Relaxed structures: MgMnOS

In MgMnOS, every S atom was replaced by Se or Te. Each began in the structure of MgMnOS, and the atoms and the lattice relaxed within its symmetry.

MgMnOSe (Pm), held on the lattice of MgMnOS, spin-polarized, relaxed in PBE (VASP):
{"group": "Pm", "cell": {"a": 6.075, "b": 3.247, "c": 6.21, "beta": 113.99}, "sites": [["Mg", "1a", 0.4652, 0, 0.4309], ["Mg", "1b", 0.9657, 0.5, 0.4315], ["Mn", "1a", 0.0525, 0, 0.0221], ["Mn", "1b", 0.5535, 0.5, 0.0222], ["O", "1a", 0.7223, 0, 0.2849], ["O", "1b", 0.2218, 0.5, 0.285], ["Se", "1a", 0.2597, 0, 0.7621], ["Se", "1b", 0.7594, 0.5, 0.7612]]}
